Crystal record: Cs4PbSiO6 (Amm2)

Cs4PbSiO6 was modelled from Cs2PbO3 (Cmc21) by replacing 50% of the Pb by Si in an ordered pattern.

VASP relaxed the cell in PBE, with PBE PAW potentials (O, Si, Cs_sv, Pb_d), a 520 eV cutoff, Gaussian smearing of 0.02 eV. That geometry also served for the hybrid HSE06@PBE (GPAW). A copy was also relaxed with the machine-learned potential SevenNet-0 and r2SCAN (VASP).

Computing times, on virtual CPUs of a shared server
Method | k-points | One run
PBE (VASP) | 4×4×4 | not given
r2SCAN (VASP) | 4×4×4 | not given
HSE06@PBE (GPAW) | 2×2×3 | 3 min on 4 CPUs
SevenNet-0 | n/a | under 1 s on 1 CPU
One run is the wall time to compute the 12-atom cell from scratch, at fixed geometry with those k-points, plus any analysis of its bands, orbitals and charges, which differs between methods.

A machine-learned potential finds that this structure, once disturbed, distorts and gains at least 54 meV per atom. Spin-orbit coupling is left out of the properties listed below, though the crystal holds Pb.

Property | PBE | HSE06@PBE | SevenNet-0 | r2SCAN
Band gap (eV) | 1.30 | 2.61 | n/a | 1.76
Formation energy (eV/atom) | −1.621 | n/a | −1.657 | −1.837
Volume per atom (Å³) | 21.21 | n/a | 21.20 | 20.46
Harmonic-mean electron mass (m_e) | 0.485 | n/a | n/a | 0.537

In PBE the gap is nearly direct; the valence edge is mainly O p.

At 0 K, SevenNet-0 finds almost no stiffness against one strain.

The crystal is orthorhombic (Amm2). Its primitive cell in POSCAR format:
Cs4PbSiO6
1.0
5.6552 -3.925 0
5.6552 3.925 0
0 0.0001 5.7345
O Cs Si Pb
6 4 1 1
Direct
0.2925 0.7075 0.7362
0.6556 0.3444 0.2362
0.9036 0.8739 0.9507
0.1261 0.0964 0.5216
0.1261 0.0964 0.9507
0.9036 0.8739 0.5216
0.1851 0.4961 0.2362
0.4883 0.1883 0.7362
0.8117 0.5117 0.7362
0.5039 0.8149 0.2362
0.0824 0.9176 0.7362
0.921 0.079 0.2362